Tetragonal Ti2GeSi from first principles

Ti2GeSi was built from Ni2GeSi (P4/mmm; itself made from CoSi by substitution) by replacing Ni by Ti.

Structure relaxed by PBE in the program GPAW. Relaxed separately: the machine-learned potential MACE-MPA-0 and LDA (VASP).

Computing times, on virtual CPUs of a shared server
Method | k-points | One run
PBE (GPAW) | 13×13×6 | 76 s on 2 CPUs
LDA (VASP) | 13×13×6 | not given
r2SCAN (VASP) | 13×13×6 | not given
MACE-MPA-0 | n/a | under 1 s on 1 CPU
One run is the wall time to compute the 4-atom cell from scratch, at fixed geometry with those k-points, plus any analysis of its bands, orbitals and charges, which differs between methods.

A machine-learned potential finds that this structure, once disturbed, distorts and gains at least 33 meV per atom. The density of states is a broadened average over interpolated bands, and can be 20% or more from the value at the Fermi level itself. The Fermi velocity is from interpolated bands, which at times puts it 10 to 20% too low.

data_Ti2GeSi
_symmetry_space_group_name_H-M 'P4/mmm'
_symmetry_Int_Tables_number 123
_cell_length_a 2.828
_cell_length_b 2.828
_cell_length_c 7.632
_cell_angle_alpha 90
_cell_angle_beta 90
_cell_angle_gamma 90
loop_
_atom_site_label
_atom_site_fract_x
_atom_site_fract_y
_atom_site_fract_z
Si1 0.5 0.5 0
Ti1 0 0 0.24
Ge1 0.5 0.5 0.5

At 0 K, MACE-MPA-0 finds it unstable against strain.

Method | Formation energy (eV/atom) | Volume per atom (Å³) | Density of states at E_F (states/eV per atom) | Mean Fermi velocity (10⁵ m/s)
PBE | −0.466 | 15.26 | 0.61 | 3.8
MACE-MPA-0 | −0.473 | 14.97 | n/a | n/a
LDA | −0.568 | 14.33 | 0.60 | 4.1

It has no band gap in PBE, and the states at the Fermi level are mainly Ti d.